Relaxed structures: FeIr2Zn

Biaxial strain was applied to FeIr2Zn in the (001) plane. Positive strain is tensile. The atoms and the rest of the lattice relaxed, so that the only stress is the imposed one.

FeIr2Zn (P4/mmm), +1% biaxial strain in the (001) plane, spin-polarized, relaxed in PBEsol (VASP) (doubtful):
{"group": "P4/mmm", "cell": {"a": 2.743, "c": 7.027}, "sites": [["Fe", "1a", 0, 0, 0], ["Ir", "2h", 0.5, 0.5, 0.2361], ["Zn", "1b", 0, 0, 0.5]]}

FeIr2Zn (P4/mmm), +2% biaxial strain in the (001) plane, spin-polarized, relaxed in PBEsol (VASP) (doubtful):
{"group": "P4/mmm", "cell": {"a": 2.77, "c": 6.928}, "sites": [["Fe", "1a", 0, 0, 0], ["Ir", "2h", 0.5, 0.5, 0.2371], ["Zn", "1b", 0, 0, 0.5]]}

FeIr2Zn (P4/mmm), +3% biaxial strain in the (001) plane, spin-polarized, relaxed in PBEsol (VASP):
{"group": "P4/mmm", "cell": {"a": 2.797, "c": 6.826}, "sites": [["Fe", "1a", 0, 0, 0], ["Ir", "2h", 0.5, 0.5, 0.2381], ["Zn", "1b", 0, 0, 0.5]]}

FeIr2Zn (P4/mmm), +3% biaxial strain in the (001) plane, other dimensions held, spin-polarized, relaxed in PBEsol (VASP) (doubtful):
{"group": "P4/mmm", "cell": {"a": 2.797, "c": 7.121}, "sites": [["Fe", "1a", 0, 0, 0], ["Ir", "2h", 0.5, 0.5, 0.2349], ["Zn", "1b", 0, 0, 0.5]]}
